Relaxed structures: WMoS4

In WMoS4 at 2 GPa, every W atom was replaced by Nb or Re. Each began in the structure of WMoS4, and the atoms and the lattice relaxed at 2 GPa within its symmetry.

NbMoS4 (Pmma), at 2 GPa, relaxed in PBE+D3(BJ):
{"group": "Pmma", "cell": {"a": 11.624, "b": 3.213, "c": 5.568}, "sites": [["Mo", "2e", 0.25, 0, 0.1639], ["Nb", "2f", 0.25, 0.5, 0.668], ["S", "4i", 0.1147, 0, 0.8368], ["S", "4j", 0.1171, 0.5, 0.327]]}

ReMoS4 (Pmma), at 2 GPa, relaxed in PBE+D3(BJ):
{"group": "Pmma", "cell": {"a": 11.828, "b": 3.091, "c": 5.4}, "sites": [["Mo", "2e", 0.25, 0, 0.1819], ["Re", "2f", 0.25, 0.5, 0.6478], ["S", "4i", 0.1202, 0, 0.8329], ["S", "4j", 0.1114, 0.5, 0.3315]]}
